Computed properties of RbTaBr6 (R-3m)

RbTaBr6 was derived from RbVCl6 (C2/m) by replacing V by Ta, then replacing Cl by Br.

How was it computed?
We optimised the atoms and lattice with plane-wave HSE06 in VASP, keeping the symmetry. For comparison we relaxed it with r2SCAN (VASP) and the machine-learned potential PET-MAD-S 1.6.

Computing times, on virtual CPUs of a shared Intel Xeon server
Method | k-points | One run
HSE06 (VASP) | 3×3×3 | not given
r2SCAN (VASP) | 4×4×4 | not given
SCAN (GPAW) | 4×4×4 | 3 min on 2 CPUs
HSEsol (VASP) | 3×3×3 | not given
HSE06+BSE (VASP) | 4×4×4 | not given
PET-MAD-S 1.6 | n/a | under 1 s on 1 CPU
One run is the wall time to compute the 8-atom cell from scratch, at fixed geometry with those k-points, plus any analysis of its bands, orbitals and charges, which differs between methods. Semilocal runs correct the energies, forces and stresses of HSE06 (VASP) and HSEsol (VASP) for a coarse k-mesh, and a single run's time leaves them out. The time of a method with +BSE in its name includes its semilocal bands and screening, but not the run whose gap it borrows.

The formation energy's elemental references include the Br2 molecule. The HSE06 k-mesh is coarse, which can put its gap about 0.05 eV off. A review of the runs doubts the harmonic-mean electron mass, harmonic-mean hole mass and band gap from PBEsol (GPAW), as the result may owe much to the strain of another method's geometry.

What does the calculation predict?
Property | HSE06 | r2SCAN | PET-MAD-S 1.6
Band gap (eV) | 2.92 | 1.97 | n/a
Formation energy (eV/atom) | −1.332 | −1.470 | −1.469
Volume per atom (Å³) | 38.12 | 34.93 | 34.20
Bulk modulus (GPa) | n/a | n/a | 12
Harmonic-mean electron mass (m_e) | 1.923 | 1.538 | n/a
Harmonic-mean hole mass (m_e) | 1.77 | 1.40 | n/a

In HSE06 the gap is indirect; the valence edge is mainly Br p. Local-orbital PBEsol in the program GPAW disagrees on the harmonic-mean electron mass, giving 3.287 m_e. Excitons were added by the Bethe-Salpeter equation (HSE06+BSE, in VASP), on r2SCAN bands moved rigidly to the gap of HSE06. In tests, such excitons' binding energies lay 10 to 90% above those of published calculations. The ions are held still. In a polar crystal their screening weakens the real binding, at times severalfold if it is well under 1 eV. HSE06's gap is often 1 to 3 eV too narrow in a wide-gap crystal, and about 1 eV in a thin film, which puts the excitons too low by as much, and an index up to 15% too high. In HSE06+BSE, the lowest direct exciton's binding energy is 1.86 eV and the lowest bright exciton's energy is 1.99 eV. The binding energy counts from the smallest direct gap, and that exciton is dark or weak.

What is known of its stability?
At 0 K, PBEsol in the program VASP finds a vibration that is very soft or unstable.

Where are the atoms?
data_RbTaBr6
_symmetry_space_group_name_H-M 'R-3m'
_symmetry_Int_Tables_number 166
_cell_length_a 10.844
_cell_length_b 10.844
_cell_length_c 8.984
_cell_angle_alpha 90
_cell_angle_beta 90
_cell_angle_gamma 120
loop_
_atom_site_label
_atom_site_fract_x
_atom_site_fract_y
_atom_site_fract_z
Br1 0.2181 0.109 0.3381
Ta1 0 0 0.5
Rb1 0 0 0

Rb has 6 Br at 3.66 Å; Ta has 6 Br at 2.51 Å.